Relaxed structures: Ti2O

In Ti2O, one Ti atom in 18 was replaced by Nb or Bi. All runs used one cell of 27 atoms, in which the atoms and the lattice relaxed.

Nb substituting for Ti in Ti2O (P-3m1), 1 in 18, relaxed in r2SCAN (VASP):
{"group": "R3m", "cell": {"a": 8.886, "c": 14.516}, "sites": [["Nb", "3a", 0, 0, 0.6863], ["O", "9b", 0.2194, 0.4387, 0.4459], ["O", "9b", 0.2219, 0.111, 0.1112], ["O", "9b", 0.2221, 0.4442, 0.1108], ["Ti", "3a", 0, 0, 0.0214], ["Ti", "3a", 0, 0, 0.3547], ["Ti", "9b", 0.1105, 0.5553, 0.1997], ["Ti", "9b", 0.1109, 0.2218, 0.2009], ["Ti", "9b", 0.1111, 0.2221, 0.8677], ["Ti", "18c", 0.0001, 0.3344, 0.6882]]}

Nb substituting for Ti in Ti2O (P-3m1), 1 in 18, relaxed in PBEsol (VASP):
{"group": "R3m", "cell": {"a": 8.871, "c": 14.253}, "sites": [["Nb", "3a", 0, 0, 0.6882], ["O", "9b", 0.219, 0.438, 0.4459], ["O", "9b", 0.222, 0.111, 0.1112], ["O", "9b", 0.2222, 0.4443, 0.1108], ["Ti", "3a", 0, 0, 0.0232], ["Ti", "3a", 0, 0, 0.3565], ["Ti", "9b", 0.1109, 0.2219, 0.199], ["Ti", "9b", 0.111, 0.2219, 0.5318], ["Ti", "9b", 0.111, 0.222, 0.8658], ["Ti", "18c", 0.0004, 0.3345, 0.6898]]}

Bi substituting for Ti in Ti2O (P-3m1), 1 in 18, relaxed in r2SCAN (VASP):
{"group": "R3m", "cell": {"a": 8.897, "c": 14.948}, "sites": [["Bi", "3a", 0, 0, 0.658], ["O", "9b", 0.2203, 0.4405, 0.1069], ["O", "9b", 0.2204, 0.4408, 0.4574], ["O", "9b", 0.2213, 0.4427, 0.7793], ["Ti", "3a", 0, 0, 0.0263], ["Ti", "3a", 0, 0, 0.3523], ["Ti", "9b", 0.1075, 0.5537, 0.1904], ["Ti", "9b", 0.1102, 0.2204, 0.8721], ["Ti", "9b", 0.1102, 0.5551, 0.8676], ["Ti", "18c", 0.0018, 0.3341, 0.357]]}

Bi substituting for Ti in Ti2O (P-3m1), 1 in 18, relaxed in PBEsol (VASP):
{"group": "R3m", "cell": {"a": 8.871, "c": 14.695}, "sites": [["Bi", "3a", 0, 0, 0.6556], ["O", "9b", 0.2202, 0.4405, 0.1066], ["O", "9b", 0.2202, 0.1101, 0.7906], ["O", "9b", 0.221, 0.4419, 0.7798], ["Ti", "3a", 0, 0, 0.0288], ["Ti", "3a", 0, 0, 0.3534], ["Ti", "9b", 0.1072, 0.5536, 0.1869], ["Ti", "9b", 0.1103, 0.2207, 0.8719], ["Ti", "9b", 0.1104, 0.5552, 0.8659], ["Ti", "18c", 0.0027, 0.3352, 0.3595]]}
